Relaxed structures: CaZnSn

In CaZnSn, every Sn atom was replaced by Al or Ge. Each began in the structure of CaZnSn, and the atoms and the lattice relaxed within its symmetry.

CaZnSn (P4/nmm), relaxed in PBEsol (our DFT code):
{"group": "P4/nmm", "origin": 2, "cell": {"a": 4.475, "c": 7.125}, "sites": [["Ca", "2c", 0.25, 0.25, 0.6893], ["Sn", "2c", 0.25, 0.25, 0.2335], ["Zn", "2a", 0.25, 0.75, 0]]}

CaZnSn (P4/nmm), relaxed in vdW-DF-cx (VASP):
{"group": "P4/nmm", "origin": 2, "cell": {"a": 4.493, "c": 7.137}, "sites": [["Ca", "2c", 0.25, 0.25, 0.6901], ["Sn", "2c", 0.25, 0.25, 0.2361], ["Zn", "2a", 0.25, 0.75, 0]]}

CaZnSn (P4/nmm), relaxed in SCAN+rVV10 (VASP):
{"group": "P4/nmm", "origin": 2, "cell": {"a": 4.502, "c": 7.123}, "sites": [["Ca", "2c", 0.25, 0.25, 0.6897], ["Sn", "2c", 0.25, 0.25, 0.2307], ["Zn", "2a", 0.25, 0.75, 0]]}

CaZnAl (P4/nmm), relaxed in PBEsol (our DFT code):
{"group": "P4/nmm", "origin": 2, "cell": {"a": 4.324, "c": 7.073}, "sites": [["Al", "2c", 0.25, 0.25, 0.2075], ["Ca", "2c", 0.25, 0.25, 0.6763], ["Zn", "2a", 0.25, 0.75, 0]]}

CaZnAl (P4/nmm), relaxed in vdW-DF-cx (VASP):
{"group": "P4/nmm", "origin": 2, "cell": {"a": 4.344, "c": 7.071}, "sites": [["Al", "2c", 0.25, 0.25, 0.2097], ["Ca", "2c", 0.25, 0.25, 0.6766], ["Zn", "2a", 0.25, 0.75, 0]]}

CaZnAl (P4/nmm), relaxed in SCAN+rVV10 (VASP):
{"group": "P4/nmm", "origin": 2, "cell": {"a": 4.369, "c": 6.96}, "sites": [["Al", "2c", 0.25, 0.25, 0.2025], ["Ca", "2c", 0.25, 0.25, 0.6767], ["Zn", "2a", 0.25, 0.75, 0]]}

CaZnGe (P4/nmm), relaxed in PBEsol (our DFT code):
{"group": "P4/nmm", "origin": 2, "cell": {"a": 4.204, "c": 6.936}, "sites": [["Ca", "2c", 0.25, 0.25, 0.6759], ["Ge", "2c", 0.25, 0.25, 0.2265], ["Zn", "2a", 0.25, 0.75, 0]]}

CaZnGe (P4/nmm), relaxed in vdW-DF-cx (VASP):
{"group": "P4/nmm", "origin": 2, "cell": {"a": 4.231, "c": 6.953}, "sites": [["Ca", "2c", 0.25, 0.25, 0.6767], ["Ge", "2c", 0.25, 0.25, 0.2297], ["Zn", "2a", 0.25, 0.75, 0]]}

CaZnGe (P4/nmm), relaxed in SCAN+rVV10 (VASP):
{"group": "P4/nmm", "origin": 2, "cell": {"a": 4.226, "c": 6.903}, "sites": [["Ca", "2c", 0.25, 0.25, 0.6775], ["Ge", "2c", 0.25, 0.25, 0.2233], ["Zn", "2a", 0.25, 0.75, 0]]}

CaZnGe (P4/nmm), held on the lattice of CaZnSn, relaxed in r2SCAN (our DFT code):
{"group": "P4/nmm", "origin": 2, "cell": {"a": 4.523, "c": 7.189}, "sites": [["Ca", "2c", 0.25, 0.25, 0.6882], ["Ge", "2c", 0.25, 0.25, 0.2167], ["Zn", "2a", 0.25, 0.75, 0]]}

CaZnGe (P4/nmm), held on the lattice of CaZnSn, relaxed in PBEsol (our DFT code):
{"group": "P4/nmm", "origin": 2, "cell": {"a": 4.475, "c": 7.125}, "sites": [["Ca", "2c", 0.25, 0.25, 0.688], ["Ge", "2c", 0.25, 0.25, 0.2174], ["Zn", "2a", 0.25, 0.75, 0]]}

CaZnGe (P4/nmm), held on the lattice of CaZnSn, relaxed in vdW-DF-cx (VASP):
{"group": "P4/nmm", "origin": 2, "cell": {"a": 4.493, "c": 7.137}, "sites": [["Ca", "2c", 0.25, 0.25, 0.6871], ["Ge", "2c", 0.25, 0.25, 0.2222], ["Zn", "2a", 0.25, 0.75, 0]]}

CaZnGe (P4/nmm), held on the lattice of CaZnSn, relaxed in SCAN+rVV10 (VASP):
{"group": "P4/nmm", "origin": 2, "cell": {"a": 4.502, "c": 7.123}, "sites": [["Ca", "2c", 0.25, 0.25, 0.6888], ["Ge", "2c", 0.25, 0.25, 0.2145], ["Zn", "2a", 0.25, 0.75, 0]]}
